Relaxed structures: SrZn4Si3

One point defect at a time was put into SrZn4Si3: Zn vacancy; Si-on-Zn antisite; Zn interstitial. The perfect cell has 32 atoms. Its lattice was held, and the atoms relaxed.

SrZn4Si3 (P4/mmm), relaxed in PBEsol:
{"group": "P4/mmm", "cell": {"a": 4.307, "c": 7.629}, "sites": [["Si", "1b", 0, 0, 0.5], ["Si", "2h", 0.5, 0.5, 0.1554], ["Sr", "1a", 0, 0, 0], ["Zn", "4i", 0, 0.5, 0.3232]]}

A neutral Zn vacancy in SrZn4Si3 (P4/mmm), 32-atom cell, relaxed in r2SCAN:
{"group": "Imm2", "cell": {"a": 8.66, "b": 8.66, "c": 15.427}, "sites": [["Si", "4c", 0.2452, 0, 0.4983], ["Si", "4c", 0.2489, 0.5, 0.4992], ["Si", "4d", 0, 0.2484, 0.327], ["Si", "4d", 0, 0.2494, 0.6743], ["Si", "4d", 0, 0.2498, 0.8285], ["Si", "4d", 0, 0.2526, 0.1738], ["Sr", "4c", 0.2471, 0, 0.2532], ["Sr", "4c", 0.2488, 0.5, 0.25], ["Zn", "2a", 0, 0, 0.0882], ["Zn", "2a", 0, 0, 0.5857], ["Zn", "2a", 0, 0, 0.9124], ["Zn", "2b", 0, 0.5, 0.083], ["Zn", "2b", 0, 0.5, 0.4092], ["Zn", "2b", 0, 0.5, 0.589], ["Zn", "2b", 0, 0.5, 0.913], ["Zn", "8e", 0.2431, 0.2452, 0.4116], ["Zn", "8e", 0.2496, 0.2499, 0.5883]]}

A neutral Zn vacancy in SrZn4Si3 (P4/mmm), 32-atom cell, relaxed in PBEsol:
{"group": "Imm2", "cell": {"a": 8.613, "b": 8.613, "c": 15.258}, "sites": [["Si", "4c", 0.243, 0, 0.497], ["Si", "4c", 0.249, 0.5, 0.4995], ["Si", "4d", 0, 0.245, 0.3285], ["Si", "4d", 0, 0.249, 0.6737], ["Si", "4d", 0, 0.2497, 0.8286], ["Si", "4d", 0, 0.2529, 0.174], ["Sr", "4c", 0.2479, 0, 0.2527], ["Sr", "4c", 0.2484, 0.5, 0.2501], ["Zn", "2a", 0, 0, 0.089], ["Zn", "2a", 0, 0, 0.5859], ["Zn", "2a", 0, 0, 0.9124], ["Zn", "2b", 0, 0.5, 0.0831], ["Zn", "2b", 0, 0.5, 0.409], ["Zn", "2b", 0, 0.5, 0.5889], ["Zn", "2b", 0, 0.5, 0.9128], ["Zn", "8e", 0.2447, 0.2467, 0.4115], ["Zn", "8e", 0.2495, 0.251, 0.0882]]}

A neutral Si-on-Zn antisite in SrZn4Si3 (P4/mmm), 32-atom cell, relaxed in r2SCAN:
32
Lattice="0 8.6599 0 -8.6599 0 0 4.33 4.33 7.7133" pbc="T T T"
Sr -4.33 4.332 0.021
Sr -4.33 8.658 0.021
Si -6.491 2.165 1.209
Si -2.169 2.165 1.209
Si -6.499 6.495 1.208
Si -2.161 6.495 1.208
Zn -4.33 2.165 2.543
Si 0 2.165 2.456
Zn -6.434 4.358 2.498
Zn -2.226 4.358 2.498
Zn -4.33 6.495 2.514
Zn 0 6.495 2.517
Zn -6.434 8.632 2.498
Zn -2.226 8.632 2.498
Si 0 4.254 3.766
Si 0 8.736 3.766
Si -4.33 4.332 3.893
Si -4.33 8.658 3.893
Zn -2.13 4.302 5.204
Zn 2.13 4.302 5.204
Zn -4.33 6.495 5.231
Zn 0 6.495 5.176
Zn -2.13 8.688 5.204
Zn 2.13 8.688 5.204
Zn -4.33 10.825 5.235
Zn 0 10.825 5.286
Si -2.151 6.495 6.494
Si 2.151 6.495 6.494
Si -2.167 10.825 6.538
Si 2.167 10.825 6.538
Sr -4.33 4.319 7.695
Sr -4.33 8.671 7.695

A neutral Si-on-Zn antisite in SrZn4Si3 (P4/mmm), 32-atom cell, relaxed in PBEsol:
32
Lattice="0 8.6135 0 -8.6135 0 0 4.3067 4.3067 7.629" pbc="T T T"
Sr -4.307 4.309 0.017
Sr -4.307 8.611 0.017
Si -6.452 2.153 1.201
Si -2.161 2.153 1.201
Si -6.463 6.46 1.198
Si -2.151 6.46 1.198
Si 0 2.153 2.433
Zn -4.307 2.153 2.513
Zn -6.404 4.33 2.469
Zn -2.21 4.33 2.469
Zn -4.307 6.46 2.485
Zn 0 6.46 2.48
Zn -6.404 8.59 2.469
Zn -2.21 8.59 2.469
Si 0 4.248 3.729
Si 0 8.672 3.729
Si -4.307 4.31 3.854
Si -4.307 8.61 3.854
Zn -2.117 4.283 5.15
Zn 2.117 4.283 5.15
Zn 0 6.46 5.122
Zn -2.117 8.637 5.15
Zn 2.117 8.637 5.15
Zn -4.307 6.46 5.179
Zn -4.307 10.767 5.18
Zn 0 10.767 5.216
Si -2.139 6.46 6.421
Si 2.139 6.46 6.421
Si -2.155 10.767 6.458
Si 2.155 10.767 6.458
Sr -4.307 4.298 7.613
Sr -4.307 8.622 7.613

A neutral Zn interstitial in SrZn4Si3 (P4/mmm), 32-atom cell, relaxed in r2SCAN:
{"group": "I4/mmm", "cell": {"a": 8.66, "c": 15.427}, "sites": [["Si", "4e", 0, 0, 0.1727], ["Si", "4e", 0, 0, 0.3287], ["Si", "8g", 0, 0.5, 0.1732], ["Si", "8h", 0.2479, 0.2479, 0], ["Sr", "8f", 0.25, 0.25, 0.25], ["Zn", "2b", 0, 0, 0.5], ["Zn", "16n", 0, 0.2485, 0.0885], ["Zn", "16n", 0, 0.2579, 0.4097]]}

A neutral Zn interstitial in SrZn4Si3 (P4/mmm), 32-atom cell, relaxed in PBEsol:
{"group": "I4/mmm", "cell": {"a": 8.613, "c": 15.258}, "sites": [["Si", "4e", 0, 0, 0.1719], ["Si", "4e", 0, 0, 0.3282], ["Si", "8g", 0, 0.5, 0.1729], ["Si", "8h", 0.2483, 0.2483, 0], ["Sr", "8f", 0.25, 0.25, 0.25], ["Zn", "2b", 0, 0, 0.5], ["Zn", "16n", 0, 0.2489, 0.0883], ["Zn", "16n", 0, 0.2579, 0.4095]]}
